Ti2NbVSe8 (Pmmm)

Ti2NbVSe8 was modelled from Ti2NbVO8 (Pmmm; itself made from TiO2 by substitution) by replacing O by Se.

Method
Structure relaxed by PBEsol in the program Quantum ESPRESSO.

Computing times, on virtual CPUs of a shared server
Method | k-points | One run
PBEsol (Quantum ESPRESSO) | 9×4×4 | 5.2 min on 16 CPUs
One run is the wall time to compute the 12-atom cell from scratch, at fixed geometry with those k-points, plus any analysis of its bands, orbitals and charges, which differs between methods.

A machine-learned potential finds that this structure, once disturbed, distorts and gains at least 27 meV per atom. The density of states is a broadened average over interpolated bands, and can be 20% or more from the value at the Fermi level itself. The spins were started parallel, and another order may lie lower.

Structure
data_Ti2NbVSe8
_symmetry_space_group_name_H-M 'Pmmm'
_symmetry_Int_Tables_number 47
_cell_length_a 3.408
_cell_length_b 8.688
_cell_length_c 8.756
_cell_angle_alpha 90
_cell_angle_beta 90
_cell_angle_gamma 90
loop_
_atom_site_label
_atom_site_fract_x
_atom_site_fract_y
_atom_site_fract_z
Se1 0.5 0.2969 0
Se2 0 0.5 0.3014
Se3 0.5 0.2066 0.5
Se4 0 0 0.21
Ti1 0 0.5 0
Ti2 0 0 0.5
V1 0.5 0.5 0.5
Nb1 0.5 0 0

Properties
Property | PBEsol
Formation energy (eV/atom) | −0.799
Spin moment per atom (μB) | 0.08
Volume per atom (Å³) | 21.60
Density of states within 0.4 eV of E_F (states/eV per atom) | 0.55

It has no band gap in PBEsol, and the states at the Fermi level are mainly Se p, V d and Ti d. Local-orbital PBEsol in the program CP2K has no result, as it failed a test of convergence.